Relaxed structures: CdS

The crystal structure of CdS was changed from wurtzite to zinc blende or NiAs type. The composition was held, and the atoms and the lattice relaxed within each structure's symmetry.

CdS (P63/mmc), relaxed in PBE+D3(BJ) (GPAW):
{"group": "P6_3/mmc", "cell": {"a": 3.815, "c": 6.402}, "sites": [["Cd", "2a", 0, 0, 0], ["S", "2c", "1/3", "2/3", 0.25]]}
